Computed properties of LuNbS3O (C2)

This crystal was derived from LuNbO4 (C2/c) by replacing 75% of the O by S in an ordered pattern.

How was it computed?
The geometry is from r2SCAN (500 eV cutoff) under symmetry constraints. Single-point runs followed with the hybrid HSE06. Values from PBEsol follow a separate relaxation.

Computing times, on virtual CPUs of a shared AMD EPYC server
Method | k-points | One run
r2SCAN | 6×6×7 | 3.2 min on 1 CPU
PBEsol | 6×6×7 | 2.3 min on 1 CPU
HSE06 | 3×3×4 | 71 s on 2 CPUs
DD-RSH-CAM | 3×3×4 | 70 s on 2 CPUs
One run is the wall time to compute the 12-atom cell from scratch, at fixed geometry with those k-points, plus any analysis of its bands, orbitals and charges, which differs between methods. One run of DD-RSH-CAM leaves out the run for its permittivity.

An atom moved by 0.8 Å as the cell relaxed, so its bonds may not be those that it was built with. The cell's proportions changed by 32% as it relaxed. The formation energy's elemental references include the S8 molecule.

Where are the atoms?
Monoclinic, C2 (No. 5), with a = 7.849 Å, b = 15.068 Å, c = 5.482 Å, β = 132.2°
S 4c (0.286, 0.1901, 0.564), 4c (0.333, 0.8310, 0.110), 4c (0.306, 0.4702, 0.508)
O 4c (0.322, 0.0472, 0.110)
Nb 2b (0, 0.4374, 1/2), 2a (0, 0.5840, 0)
Lu 2b (0, 0.8171, 1/2), 2a (0, 0.0846, 0)

What does the calculation predict?
Property | r2SCAN | HSE06 | PBEsol
Band gap (eV) | 0.99 | 1.56 | 0.59
Formation energy (eV/atom) | −1.863 | n/a | −1.653
Volume per atom (Å³) | 20.03 | n/a | 19.28
Harmonic-mean electron mass (m_e) | 1.197 | n/a | 0.891
Harmonic-mean hole mass (m_e) | 1.15 | n/a | n/a

In r2SCAN the valence edge is mainly S p; the conduction edge is mainly Nb d.

What is known of its stability?
At 0 K, r2SCAN finds no imaginary vibration at the zone centre, though PBEsol finds it unstable against strain.